Crystal record: MnFePd3Ni3 (P4mm)

The starting structure is that of Ni3Fe (Pm-3m), with half of the Fe replaced by Mn and half of the Ni replaced by Pd in one ordered arrangement.

Structure relaxed by PBEsol in the program Quantum ESPRESSO. Also run on that structure: r2SCAN+rVV10 (VASP) and LDA (VASP). Relaxed separately: the machine-learned potential MACE-MPA-0.

Computing times, on virtual CPUs of a shared server
Method | k-points | One run
PBEsol (Quantum ESPRESSO) | 10×10×5 | 9.4 min on 8 CPUs
LDA (VASP) | 10×10×5 | not given
r2SCAN+rVV10 (VASP) | 10×10×5 | not given
MACE-MPA-0 | n/a | under 1 s on 1 CPU
One run is the wall time to compute the 8-atom cell from scratch, at fixed geometry with those k-points, plus any analysis of its bands, orbitals and charges, which differs between methods.

The density of states is a broadened average over interpolated bands, and can be 20% or more from the value at the Fermi level itself. The formation energy's elemental references include antiferromagnetic fcc Mn. The spins were started parallel, and another order may lie lower. The k-mesh alone can make changes of about 3% in the density of states, so its trend here is hardly resolved.

Tetragonal, P4mm (No. 99), with a = 3.725 Å, c = 7.219 Å
Mn 1a (0, 0, 0.484)
Fe 1a (0, 0, 0.019)
Ni 1b (1/2, 1/2, 0.016), 2c (0, 1/2, 0.235)
Pd 1b (1/2, 1/2, 0.483), 2c (0, 1/2, 0.764)

Property | Method and value
Formation energy (eV/atom) | PBEsol gives −0.105, MACE-MPA-0 gives −0.120
Spin moment per atom (μB) | PBEsol gives 1.21, r2SCAN+rVV10 gives 1.26, LDA gives 1.15
Volume per atom (Å³) | PBEsol gives 12.52, MACE-MPA-0 gives 13.27
Bulk modulus (GPa) | MACE-MPA-0 gives 164
Density of states at E_F (states/eV per atom) | PBEsol gives 0.69, r2SCAN+rVV10 gives 0.51, LDA gives 0.75

It has no band gap in PBEsol, and the states at the Fermi level are mainly Ni d and Pd d.

At 0 K, MACE-MPA-0 finds no imaginary vibration in a supercell of 32 atoms.